Tetragonal UFe4Sn2 from first principles

This crystal was derived from UFe4Ge2 (P42/mnm) by replacing Ge by Sn.

The geometry is from PBEsol (our DFT code, 420 eV cutoff) under symmetry constraints. Values from the machine-learned potential MACE-MPA-0 follow a separate relaxation.

Computing times, on virtual CPUs of a shared AMD EPYC server
Method | k-points | One run
PBEsol (our DFT code) | 4×4×8 | 1.9 min on 4 CPUs
r2SCAN (VASP) | 4×4×8 | not given
MVS (VASP) | 4×4×8 | not given
MACE-MPA-0 | n/a | under 1 s on 1 CPU
One run is the wall time to compute the 14-atom cell from scratch, at fixed geometry with those k-points, plus any analysis of its bands, orbitals and charges, which differs between methods.

Several 5f metals to which DFT gives moments, such as δ-Pu and UAl2, really have no magnetic order. Spin-orbit coupling is strong in a 5f shell, and a method leaves it out unless its name or settings say otherwise. PBEsol: Without a Hubbard U, the 5f levels lie too near the Fermi level, and PBEsol's volumes for magnetic 5f compounds are typically 4 to 5% below the measured ones. Bulk UFe4Sn2 was computed with parallel spins. At its relaxed geometry under PBEsol, one antiparallel start ends about 170 meV per magnetic atom higher, and no other order was tried.

Property | Method and value
Formation energy (eV/atom) | MACE-MPA-0 gives 0.106
Volume per atom (Å³) | MACE-MPA-0 gives 17.01

The hybrid HSE06 in our DFT code has no result, as its electronic state failed the program's own checks.

At 0 K, MACE-MPA-0 finds a vibration that is very soft or unstable. In PBEsol it is unstable against its elements.

Tetragonal, P42/mnm (No. 136), with a = 7.098 Å, c = 4.445 Å
Fe 8i (0.125, 0.393, 0)
Sn 4g (0.204, 0.796, 0)
U 2b (0, 0, 1/2)